Relaxed structures: Ba2FeTaO6

A uniaxial stress strained Ba2FeTaO6 along [110]. Positive strain is tensile. The atoms and the rest of the lattice relaxed, so that the only stress is the imposed one.

Ba2FeTaO6 (P4/mmm), -1.5% uniaxial strain along [110], spin-polarized, not the ground state, relaxed in r2SCAN (VASP):
{"group": "Cmmm", "cell": {"a": 5.607, "b": 5.714, "c": 8.366}, "sites": [["Ba", "4l", 0, 0.5, 0.2271], ["Fe", "2a", 0, 0, 0], ["O", "4e", 0.25, 0.25, 0], ["O", "4f", 0.25, 0.25, 0.5], ["O", "4k", 0, 0, 0.2646], ["Ta", "2d", 0, 0, 0.5]]}

Ba2FeTaO6 (P4/mmm), -1.5% uniaxial strain along [110], spin-polarized, not the ground state, relaxed in PBEsol (VASP):
{"group": "Cmmm", "cell": {"a": 5.545, "b": 5.649, "c": 8.327}, "sites": [["Ba", "4l", 0, 0.5, 0.2266], ["Fe", "2a", 0, 0, 0], ["O", "4e", 0.25, 0.25, 0], ["O", "4f", 0.25, 0.25, 0.5], ["O", "4k", 0, 0, 0.2632], ["Ta", "2d", 0, 0, 0.5]]}

Ba2FeTaO6 (P4/mmm), -3% uniaxial strain along [110], spin-polarized, not the ground state, relaxed in r2SCAN (VASP):
{"group": "Cmmm", "cell": {"a": 5.521, "b": 5.736, "c": 8.415}, "sites": [["Ba", "4l", 0, 0.5, 0.2271], ["Fe", "2a", 0, 0, 0], ["O", "4e", 0.25, 0.25, 0], ["O", "4f", 0.25, 0.25, 0.5], ["O", "4k", 0, 0, 0.2655], ["Ta", "2d", 0, 0, 0.5]]}

Ba2FeTaO6 (P4/mmm), -3% uniaxial strain along [110], spin-polarized, not the ground state, relaxed in PBEsol (VASP):
{"group": "Cmmm", "cell": {"a": 5.46, "b": 5.672, "c": 8.378}, "sites": [["Ba", "4l", 0, 0.5, 0.2266], ["Fe", "2a", 0, 0, 0], ["O", "4e", 0.25, 0.25, 0], ["O", "4f", 0.25, 0.25, 0.5], ["O", "4k", 0, 0, 0.2641], ["Ta", "2d", 0, 0, 0.5]]}

Ba2FeTaO6 (P4/mmm), -4.5% uniaxial strain along [110], spin-polarized, not the ground state, relaxed in r2SCAN (VASP):
{"group": "Cmmm", "cell": {"a": 5.436, "b": 5.755, "c": 8.479}, "sites": [["Ba", "4l", 0, 0.5, 0.2271], ["Fe", "2a", 0, 0, 0], ["O", "4e", 0.25, 0.25, 0], ["O", "4f", 0.25, 0.25, 0.5], ["O", "4k", 0, 0, 0.2667], ["Ta", "2d", 0, 0, 0.5]]}

Ba2FeTaO6 (P4/mmm), -4.5% uniaxial strain along [110], spin-polarized, not the ground state, relaxed in PBEsol (VASP):
{"group": "Cmmm", "cell": {"a": 5.376, "b": 5.697, "c": 8.434}, "sites": [["Ba", "4l", 0, 0.5, 0.2265], ["Fe", "2a", 0, 0, 0], ["O", "4e", 0.25, 0.25, 0], ["O", "4f", 0.25, 0.25, 0.5], ["O", "4k", 0, 0, 0.2651], ["Ta", "2d", 0, 0, 0.5]]}

Ba2FeTaO6 (P4/mmm), -4.5% uniaxial strain along [110], other dimensions held, spin-polarized, not the ground state, relaxed in r2SCAN (VASP):
{"group": "Cmmm", "cell": {"a": 5.436, "b": 5.692, "c": 8.321}, "sites": [["Ba", "4l", 0, 0.5, 0.2273], ["Fe", "2a", 0, 0, 0], ["O", "4e", 0.25, 0.25, 0], ["O", "4f", 0.25, 0.25, 0.5], ["O", "4k", 0, 0, 0.2636], ["Ta", "2d", 0, 0, 0.5]]}

Ba2FeTaO6 (P4/mmm), -4.5% uniaxial strain along [110], other dimensions held, spin-polarized, not the ground state, relaxed in PBEsol (VASP):
{"group": "Cmmm", "cell": {"a": 5.376, "b": 5.629, "c": 8.278}, "sites": [["Ba", "4l", 0, 0.5, 0.2268], ["Fe", "2a", 0, 0, 0], ["O", "4e", 0.25, 0.25, 0], ["O", "4f", 0.25, 0.25, 0.5], ["O", "4k", 0, 0, 0.2619], ["Ta", "2d", 0, 0, 0.5]]}
